HfZr3Ti4As4 (Amm2)

HfZr3Ti4As4 was derived from ZrTiAs (I4/mmm) by replacing 25% of the Zr by Hf in an ordered pattern.

How was it computed?
The geometry is from r2SCAN (500 eV cutoff) under symmetry constraints. Values from the hybrid HSE06 and PBEsol follow a separate relaxation.

Computing times, on virtual CPUs of a shared AMD EPYC server
Method | k-points | One run
r2SCAN | 7×7×7 | 4.5 min on 1 CPU
PBEsol | 7×7×7 | 3.4 min on 1 CPU
HSE06 | 7×7×7 | 80 s on 16 CPUs
One run is the wall time to compute the 12-atom cell from scratch, at fixed geometry with those k-points, plus any analysis of its bands, orbitals and charges, which differs between methods.

HSE06 tends to make a metal's bands too wide and its moments too large, so a GGA is often nearer to measurement. The density of states is a broadened average over interpolated bands, and can be 20% or more from the value at the Fermi level itself.

Where are the atoms?
The crystal is orthorhombic (Amm2). Its primitive cell in extended XYZ format, in Å:
12
Lattice="3.7714 3.7714 0 3.7714 -3.7714 0 1.8857 1.8857 -7.4149" pbc="T T T"
Ti 5.656 3.774 -7.412
Ti 5.658 -0.002 -7.412
Ti 7.545 1.885 -7.412
Ti 3.769 1.887 -7.412
As 1.886 1.886 -1.926
As 5.657 1.886 -1.914
As 3.771 0 -5.493
As 3.771 3.771 -5.493
Hf 1.886 1.886 -4.769
Zr 5.657 1.886 -4.753
Zr 3.771 0 -2.66
Zr 3.771 3.771 -2.661

What is known of its stability?
At 0 K, PBEsol finds no imaginary vibration at the zone centre, though the machine-learned potential PET-OMAD-S finds a vibration that is very soft or unstable.

What does the calculation predict?
Property | r2SCAN | HSE06 | PBEsol
Formation energy (eV/atom) | −1.084 | −1.113 | −1.044
Volume per atom (Å³) | 17.58 | 17.40 | 17.10
Bulk modulus (GPa) | 146 | n/a | 150
Density of states within 0.4 eV of E_F (states/eV per atom) | 0.55 | 0.42 | 0.59
Shear modulus (GPa) | 77 | n/a | 77
Debye temperature from elasticity (K) | 410 | n/a | 408

It has no band gap in r2SCAN, and the states at the Fermi level are mainly Ti d and Zr d. It has none in HSE06 either.